Relaxed structures: MgCdZn4O6

One point defect at a time was put into MgCdZn4O6: O vacancy (site 1 of 6); Zn vacancy (site 3 of 4). The perfect cell has 36 atoms. Its lattice was held, and the atoms relaxed.

MgCdZn4O6 (P3m1), relaxed in LDA (Quantum ESPRESSO):
{"group": "P3m1", "cell": {"a": 3.235, "c": 15.898}, "sites": [["Cd", "1b", "1/3", "2/3", 0.3387], ["Mg", "1a", 0, 0, 0.5118], ["O", "1a", 0, 0, 0.2755], ["O", "1a", 0, 0, 0.6345], ["O", "1a", 0, 0, 0.9562], ["O", "1b", "1/3", "2/3", 0.1167], ["O", "1b", "1/3", "2/3", 0.4755], ["O", "1b", "1/3", "2/3", 0.7958], ["Zn", "1a", 0, 0, 0.1546], ["Zn", "1a", 0, 0, 0.8337], ["Zn", "1b", "1/3", "2/3", 0.6734], ["Zn", "1b", "1/3", "2/3", 0.9942]]}

A neutral O vacancy (site 1 of 6) in MgCdZn4O6 (P3m1), 36-atom cell, relaxed in LDA (Quantum ESPRESSO):
{"group": "P31m", "cell": {"a": 5.603, "c": 15.898}, "sites": [["Cd", "3c", 0, 0.7184, 0.6696], ["Mg", "1a", 0, 0, 0.4916], ["Mg", "2b", "1/3", "2/3", 0.4944], ["O", "1a", 0, 0, 0.0412], ["O", "1a", 0, 0, 0.3668], ["O", "2b", "1/3", "2/3", 0.0407], ["O", "2b", "1/3", "2/3", 0.3685], ["O", "2b", "1/3", "2/3", 0.7162], ["O", "3c", 0, 0.6662, 0.2041], ["O", "3c", 0, 0.6672, 0.53], ["O", "3c", 0, 0.6692, 0.8776], ["Zn", "1a", 0, 0, 0.1664], ["Zn", "1a", 0, 0, 0.8408], ["Zn", "2b", "1/3", "2/3", 0.1658], ["Zn", "2b", "1/3", "2/3", 0.8381], ["Zn", "3c", 0, 0.6655, 0.3291], ["Zn", "3c", 0, 0.6669, 0.0028]]}

A neutral Zn vacancy (site 3 of 4) in MgCdZn4O6 (P3m1), 36-atom cell, relaxed in LDA (Quantum ESPRESSO):
{"group": "P31m", "cell": {"a": 5.603, "c": 15.898}, "sites": [["Cd", "3c", 0, 0.6715, 0.6621], ["Mg", "1a", 0, 0, 0.4871], ["Mg", "2b", "1/3", "2/3", 0.4886], ["O", "1a", 0, 0, 0.0273], ["O", "1a", 0, 0, 0.3644], ["O", "1a", 0, 0, 0.7292], ["O", "2b", "1/3", "2/3", 0.0425], ["O", "2b", "1/3", "2/3", 0.3668], ["O", "2b", "1/3", "2/3", 0.7242], ["O", "3c", 0, 0.6267, 0.2055], ["O", "3c", 0, 0.6612, 0.8831], ["O", "3c", 0, 0.6679, 0.5261], ["Zn", "1a", 0, 0, 0.8512], ["Zn", "2b", "1/3", "2/3", 0.1662], ["Zn", "2b", "1/3", "2/3", 0.845], ["Zn", "3c", 0, 0.6677, 0.3237], ["Zn", "3c", 0, 0.6685, 0.0082]]}
